Crystal record: ZrRuCo5Ge6 (Cmm2)

The starting structure is that of ZrCo6Ge6 (P6/mmm), with 1/6 of the Co replaced by Ru in one ordered arrangement.

Structure relaxed by PBEsol in the program VASP. Relaxed separately: the machine-learned potential MACE-MPA-0.

Computing times, on virtual CPUs of a shared server
Method | k-points | One run
PBEsol (VASP) | 7×7×4 | 3.7 min on 4 CPUs
MACE-MPA-0 | n/a | under 1 s on 1 CPU
One run is the wall time to compute the 13-atom cell from scratch, at fixed geometry with those k-points, plus any analysis of its bands, orbitals and charges, which differs between methods.

A machine-learned potential finds that this structure, once disturbed, distorts and gains at least 14 meV per atom. The density of states is a broadened average over interpolated bands, and can be 20% or more from the value at the Fermi level itself. The properties listed below are for a state with no moment on Co.

Property | PBEsol | MACE-MPA-0
Formation energy (eV/atom) | −0.397 | −0.328
Volume per atom (Å³) | 13.19 | 13.74
Density of states within 0.4 eV of E_F (states/eV per atom) | 0.75 | n/a

It has no band gap in PBEsol, and the states at the Fermi level are mainly Co d.

At 0 K, MACE-MPA-0 finds it unstable, with imaginary vibration at the zone centre (down to 55i cm⁻¹).

data_ZrRuCo5Ge6
_symmetry_space_group_name_H-M 'Cmm2'
_symmetry_Int_Tables_number 35
_cell_length_a 4.98
_cell_length_b 8.912
_cell_length_c 7.724
_cell_angle_alpha 90
_cell_angle_beta 90
_cell_angle_gamma 90
loop_
_atom_site_label
_atom_site_fract_x
_atom_site_fract_y
_atom_site_fract_z
Co1 0.25 0.25 0.7506
Co2 0 0.5 0.2504
Co3 0.25 0.25 0.2512
Ge1 0 0.3289 0.4976
Ge2 0 0 0.3368
Ge3 0 0 0.6548
Ge4 0 0.3269 0.0051
Zr1 0 0 0.9961
Ru1 0 0.5 0.7529